Relaxed structures: CuAl7

One point defect at a time was put into CuAl7: Cu-on-Al antisite (site 2 of 4); Al vacancy (site 3 of 4); Al vacancy (site 4 of 4). The perfect cell has 24 atoms. Its lattice was held, and the atoms relaxed.

CuAl7 (C2/m), relaxed in r2SCAN (VASP):
{"group": "C2/m", "cell": {"a": 12.045, "b": 2.797, "c": 9.24, "beta": 128.33}, "sites": [["Al", "2a", 0, 0, 0], ["Al", "4i", 0.1195, 0, 0.3779], ["Al", "4i", 0.1263, 0.5, 0.875], ["Al", "4i", 0.2427, 0, 0.7401], ["Cu", "2d", 0, 0.5, 0.5]]}

CuAl7 (C2/m), relaxed in PBEsol (VASP):
{"group": "C2/m", "cell": {"a": 12.09, "b": 2.806, "c": 9.289, "beta": 128.25}, "sites": [["Al", "2a", 0, 0, 0], ["Al", "4i", 0.119, 0, 0.3784], ["Al", "4i", 0.1262, 0.5, 0.8747], ["Al", "4i", 0.2418, 0, 0.739], ["Cu", "2d", 0, 0.5, 0.5]]}

A neutral Cu-on-Al antisite (site 2 of 4) in CuAl7 (C2/m), 24-atom cell, relaxed in r2SCAN (VASP):
{"group": "C2/m", "cell": {"a": 12.045, "b": 8.392, "c": 9.24, "beta": 128.33}, "sites": [["Al", "4g", 0, 0.33, 0], ["Al", "4i", 0.1181, 0, 0.3728], ["Al", "4i", 0.1241, 0.5, 0.8746], ["Al", "4i", 0.2418, 0, 0.7387], ["Al", "8j", 0.1206, 0.3338, 0.3809], ["Al", "8j", 0.1254, 0.1649, 0.8778], ["Al", "8j", 0.2449, 0.3343, 0.7437], ["Cu", "2a", 0, 0, 0], ["Cu", "2d", 0, 0.5, 0.5], ["Cu", "4h", 0, 0.1672, 0.5]]}

A neutral Cu-on-Al antisite (site 2 of 4) in CuAl7 (C2/m), 24-atom cell, relaxed in PBEsol (VASP):
{"group": "C2/m", "cell": {"a": 12.09, "b": 8.418, "c": 9.289, "beta": 128.25}, "sites": [["Al", "4g", 0, 0.3294, 0], ["Al", "4i", 0.1176, 0, 0.3726], ["Al", "4i", 0.1239, 0.5, 0.8745], ["Al", "4i", 0.2405, 0, 0.7371], ["Al", "8j", 0.12, 0.3338, 0.3818], ["Al", "8j", 0.1251, 0.1645, 0.8779], ["Al", "8j", 0.2443, 0.3345, 0.7432], ["Cu", "2a", 0, 0, 0], ["Cu", "2d", 0, 0.5, 0.5], ["Cu", "4h", 0, 0.1666, 0.5]]}

A neutral Al vacancy (site 3 of 4) in CuAl7 (C2/m), 24-atom cell, relaxed in r2SCAN (VASP):
23
Lattice="6.0226 -4.1959 -0.0105 -6.0226 -4.1959 0.0105 -0.3048 -4.1959 -7.2475" pbc="T T T"
Al -0.3 -9.791 -7.219
Al -2.512 -5.595 -6.364
Al -2.516 -8.422 -6.275
Al 3.507 -6.963 -6.286
Al 1.289 -8.394 -5.371
Al -4.733 -6.991 -5.36
Al 1.312 -5.595 -5.344
Al -1.018 -7.027 -4.494
Al -1.018 -4.162 -4.494
Cu -3.196 -8.344 -3.613
Cu 2.827 -7.041 -3.623
Cu -3.184 -5.595 -3.634
Al 0.719 -8.399 -2.743
Al 0.719 -5.595 -2.714
Al 0.719 -2.791 -2.743
Al 4.403 -5.595 -2.106
Al -1.616 -6.996 -1.881
Al -1.616 -4.193 -1.881
Al 2.259 -7.001 -0.901
Al -3.776 -5.595 -0.871
Al 2.259 -4.188 -0.901
Al -0.004 -8.394 -0.011
Al -0.004 -2.795 -0.011

A neutral Al vacancy (site 3 of 4) in CuAl7 (C2/m), 24-atom cell, relaxed in PBEsol (VASP):
23
Lattice="6.0451 -4.2088 -0.0101 -6.0451 -4.2088 0.0101 -0.3065 -4.2088 -7.294" pbc="T T T"
Al -0.308 -9.82 -7.259
Al -2.521 -5.612 -6.383
Al -2.527 -8.451 -6.289
Al 3.518 -6.981 -6.299
Al 1.283 -8.424 -5.398
Al -4.762 -7.008 -5.388
Al 1.304 -5.612 -5.367
Al -1.028 -7.066 -4.508
Al -1.028 -4.158 -4.508
Cu -3.217 -8.361 -3.652
Cu 2.828 -7.071 -3.663
Cu -3.188 -5.612 -3.663
Al 0.741 -8.427 -2.76
Al 0.741 -2.796 -2.76
Al 0.734 -5.612 -2.729
Al 4.417 -5.612 -2.217
Al -1.626 -7.015 -1.895
Al -1.626 -4.208 -1.895
Al 2.284 -7.017 -0.903
Al -3.786 -5.612 -0.866
Al 2.284 -4.206 -0.903
Al 6.032 -4.213 -0.029
Al -0.013 -2.802 -0.019

A neutral Al vacancy (site 4 of 4) in CuAl7 (C2/m), 24-atom cell, relaxed in r2SCAN (VASP):
23
Lattice="6.0226 -4.1959 -0.0105 -6.0226 -4.1959 0.0105 -0.3048 -4.1959 -7.2475" pbc="T T T"
Al -0.324 -9.79 -7.225
Al -0.324 -4.197 -7.225
Al -2.609 -8.37 -6.299
Al 3.463 -6.993 -6.347
Al -2.609 -5.616 -6.299
Al 1.295 -8.423 -5.345
Al 1.295 -5.563 -5.345
Al -1.013 -9.801 -4.52
Al -1.033 -6.993 -4.51
Al -1.013 -4.185 -4.52
Cu 2.841 -6.993 -3.587
Cu -3.101 -5.533 -3.613
Cu 2.922 -4.257 -3.623
Al 0.829 -2.797 -2.956
Al 0.715 -8.402 -2.734
Al 0.715 -5.584 -2.734
Al -1.619 -6.993 -1.89
Al 4.43 -5.599 -1.876
Al -1.593 -4.191 -1.866
Al 2.212 -6.993 -0.878
Al -3.794 -5.599 -0.914
Al 2.228 -4.191 -0.924
Al -0.002 -2.797 -0.026

A neutral Al vacancy (site 4 of 4) in CuAl7 (C2/m), 24-atom cell, relaxed in PBEsol (VASP):
23
Lattice="6.0451 -4.2088 -0.0101 -6.0451 -4.2088 0.0101 -0.3065 -4.2088 -7.294" pbc="T T T"
Al -0.327 -9.82 -7.261
Al -0.327 -4.21 -7.261
Al 3.461 -7.015 -6.38
Al -2.639 -8.392 -6.324
Al -2.639 -5.637 -6.324
Al 1.297 -8.458 -5.364
Al 1.297 -5.571 -5.364
Al -1.023 -9.836 -4.547
Al -1.042 -7.015 -4.534
Al -1.023 -4.193 -4.547
Cu 2.948 -4.286 -3.651
Cu 2.853 -7.015 -3.603
Cu -3.097 -5.534 -3.641
Al 0.88 -2.806 -3.056
Al 0.726 -8.427 -2.748
Al 0.726 -5.602 -2.748
Al -1.628 -7.015 -1.91
Al 4.447 -5.62 -1.892
Al -1.598 -4.2 -1.881
Al 2.217 -7.015 -0.876
Al -3.813 -5.622 -0.93
Al 2.232 -4.199 -0.94
Al -0.007 -2.806 -0.021
